Relaxed structures: TiSnSe4

Sheets with different numbers of layers were taken from layered TiSnSe4, stacked as in the bulk. Each sheet stands free in vacuum, and its atoms and in-plane lattice relaxed.

A sheet of TiSnSe4 (P21/m), 1 layer, relaxed in PBE+D3(BJ) (GPAW):
12
Lattice="3.6788 0 0 0 12.8246 0 0 0 16.2438" pbc="T T F"
Se 2.759 2.731 6.499
Se 0.92 12.208 6.492
Se 0.92 6.176 6.617
Se 2.759 9.037 6.655
Ti 2.759 11.157 7.915
Sn 0.92 1.629 8.137
Sn 2.759 4.943 8.107
Ti 0.92 8.24 8.329
Se 2.759 0.396 9.627
Se 0.92 10.36 9.588
Se 0.92 3.841 9.745
Se 2.759 7.189 9.752

A sheet of TiSnSe4 (P21/m), 2 layers, relaxed in PBE+D3(BJ) (GPAW):
24
Lattice="3.6785 0 0 0 12.8253 0 0 0 22.1838" pbc="T T F"
Se 2.759 2.746 6.438
Se 0.92 12.201 6.501
Se 0.92 6.208 6.575
Se 2.759 9.085 6.642
Sn 2.759 4.956 8.046
Ti 2.759 11.175 7.962
Sn 0.92 1.635 8.071
Ti 0.92 8.264 8.301
Se 2.759 0.451 9.607
Se 0.92 10.356 9.61
Se 0.92 3.85 9.679
Se 2.759 7.202 9.703
Se 0.92 5.943 12.48
Se 2.759 9.295 12.504
Se 2.759 2.789 12.573
Se 0.92 12.694 12.577
Ti 2.759 4.881 13.882
Sn 0.92 8.189 14.138
Sn 2.759 11.509 14.113
Ti 0.92 1.97 14.222
Se 0.92 4.06 15.542
Se 2.759 6.937 15.609
Se 2.759 0.944 15.683
Se 0.92 10.399 15.746
